Relaxed structures: C16H20S2

In C16H20S2, every S atom was replaced by Se or Te. Each began in the structure of C16H20S2, and the atoms and the lattice relaxed within its symmetry.

C16H20S2 (P-1), relaxed in rVV10 (Quantum ESPRESSO):
{"group": "P-1", "cell": {"a": 6.674, "b": 7.375, "c": 7.701, "alpha": 108.61, "beta": 90.45, "gamma": 107.52}, "sites": [["C", "2i", 0.1133, 0.2953, 0.3816], ["C", "2i", 0.1623, 0.8059, 0.3309], ["C", "2i", 0.214, 0.3224, 0.2269], ["C", "2i", 0.2277, 0.3744, 0.5556], ["C", "2i", 0.2789, 0.8445, 0.1694], ["C", "2i", 0.427, 0.4283, 0.2449], ["C", "2i", 0.4501, 0.4865, 0.5796], ["C", "2i", 0.4872, 0.0349, 0.7674], ["H", "2i", 0.0554, 0.7886, 0.6388], ["H", "2i", 0.1213, 0.2594, 0.0913], ["H", "2i", 0.1685, 0.95, 0.4371], ["H", "2i", 0.2044, 0.9279, 0.1073], ["H", "2i", 0.2337, 0.7217, 0.3939], ["H", "2i", 0.2615, 0.6987, 0.0608], ["H", "2i", 0.4019, 0.0106, 0.8841], ["H", "2i", 0.4093, 0.1159, 0.7058], ["H", "2i", 0.4684, 0.8856, 0.6644], ["H", "2i", 0.4985, 0.5537, 0.8772], ["S", "2i", 0.1131, 0.3435, 0.7552]]}

C16H20S2 (P-1), relaxed in r2SCAN+rVV10 (our DFT code):
{"group": "P-1", "cell": {"a": 6.708, "b": 7.324, "c": 7.717, "alpha": 107.74, "beta": 90.35, "gamma": 107.18}, "sites": [["C", "2i", 0.1201, 0.2992, 0.3816], ["C", "2i", 0.1565, 0.803, 0.3356], ["C", "2i", 0.2229, 0.3272, 0.2294], ["C", "2i", 0.2297, 0.3758, 0.5538], ["C", "2i", 0.2733, 0.8418, 0.1755], ["C", "2i", 0.4329, 0.4314, 0.2478], ["C", "2i", 0.4491, 0.4863, 0.5784], ["C", "2i", 0.4968, 0.0389, 0.7613], ["H", "2i", 0.0459, 0.783, 0.6386], ["H", "2i", 0.1338, 0.2665, 0.0957], ["H", "2i", 0.1607, 0.9454, 0.4384], ["H", "2i", 0.2001, 0.9253, 0.1133], ["H", "2i", 0.2264, 0.7185, 0.3988], ["H", "2i", 0.2584, 0.6978, 0.0703], ["H", "2i", 0.4111, 0.0125, 0.8758], ["H", "2i", 0.4211, 0.1209, 0.6998], ["H", "2i", 0.4811, 0.8924, 0.6603], ["H", "2i", 0.4912, 0.5499, 0.8719], ["S", "2i", 0.1126, 0.3444, 0.7499]]}

C16H20Te2 (P-1), relaxed in rVV10 (our DFT code) (doubtful: two programs disagree under rVV10):
{"group": "P-1", "cell": {"a": 5.866, "b": 8.701, "c": 8.747, "alpha": 63.25, "beta": 89.14, "gamma": 76.6}, "sites": [["C", "2i", 0.0831, 0.6974, 0.4384], ["C", "2i", 0.1365, 0.6834, 0.2862], ["C", "2i", 0.1785, 0.1808, 0.2886], ["C", "2i", 0.2482, 0.613, 0.581], ["C", "2i", 0.2736, 0.1082, 0.1641], ["C", "2i", 0.3525, 0.5838, 0.2783], ["C", "2i", 0.4738, 0.5074, 0.5778], ["C", "2i", 0.488, 0.028, 0.761], ["H", "2i", 0.0038, 0.7509, 0.1755], ["H", "2i", 0.0909, 0.2262, 0.559], ["H", "2i", 0.1471, 0.0458, 0.1365], ["H", "2i", 0.1511, 0.0739, 0.4112], ["H", "2i", 0.293, 0.2182, 0.0405], ["H", "2i", 0.2975, 0.2494, 0.3136], ["H", "2i", 0.3584, 0.9649, 0.7383], ["H", "2i", 0.3893, 0.5754, 0.1591], ["H", "2i", 0.4198, 0.0814, 0.8497], ["H", "2i", 0.4957, 0.8599, 0.3615], ["Te", "2i", 0.1645, 0.6262, 0.8153]]}

C16H20Te2 (P-1), relaxed in r2SCAN+rVV10 (our DFT code):
{"group": "P-1", "cell": {"a": 5.75, "b": 8.795, "c": 8.808, "alpha": 62.66, "beta": 88.94, "gamma": 76.56}, "sites": [["C", "2i", 0.08, 0.699, 0.4395], ["C", "2i", 0.1296, 0.6833, 0.2898], ["C", "2i", 0.1732, 0.1783, 0.291], ["C", "2i", 0.2492, 0.6143, 0.5802], ["C", "2i", 0.2595, 0.1074, 0.1661], ["C", "2i", 0.3459, 0.5825, 0.2818], ["C", "2i", 0.4758, 0.508, 0.5767], ["C", "2i", 0.499, 0.0286, 0.7635], ["H", "2i", 0.0063, 0.2495, 0.8194], ["H", "2i", 0.0943, 0.223, 0.5577], ["H", "2i", 0.1265, 0.0472, 0.143], ["H", "2i", 0.1489, 0.0719, 0.4142], ["H", "2i", 0.2761, 0.2169, 0.0422], ["H", "2i", 0.2993, 0.2439, 0.3124], ["H", "2i", 0.3625, 0.9667, 0.7489], ["H", "2i", 0.3799, 0.5718, 0.1649], ["H", "2i", 0.4397, 0.0853, 0.8492], ["H", "2i", 0.4884, 0.8628, 0.3618], ["Te", "2i", 0.171, 0.6307, 0.8088]]}

C16H20Te2 (P-1), relaxed in HSE06+D3(BJ) (our DFT code):
{"group": "P-1", "cell": {"a": 5.756, "b": 8.775, "c": 8.83, "alpha": 62.51, "beta": 76.37, "gamma": 88.78}, "sites": [["C", "2i", 0.0818, 0.4383, 0.6989], ["C", "2i", 0.1324, 0.2882, 0.6836], ["C", "2i", 0.171, 0.2909, 0.1805], ["C", "2i", 0.2491, 0.5797, 0.6142], ["C", "2i", 0.2588, 0.1654, 0.111], ["C", "2i", 0.348, 0.2809, 0.5829], ["C", "2i", 0.4753, 0.5765, 0.5079], ["C", "2i", 0.4999, 0.2353, 0.9762], ["H", "2i", 0.0023, 0.8217, 0.2489], ["H", "2i", 0.0923, 0.5597, 0.2229], ["H", "2i", 0.1273, 0.1417, 0.0511], ["H", "2i", 0.1472, 0.414, 0.0739], ["H", "2i", 0.2746, 0.0413, 0.2206], ["H", "2i", 0.2965, 0.3134, 0.2449], ["H", "2i", 0.3644, 0.7503, 0.9622], ["H", "2i", 0.3826, 0.1636, 0.5725], ["H", "2i", 0.4407, 0.8508, 0.0799], ["H", "2i", 0.488, 0.3609, 0.8677], ["Te", "2i", 0.1706, 0.808, 0.6305]]}
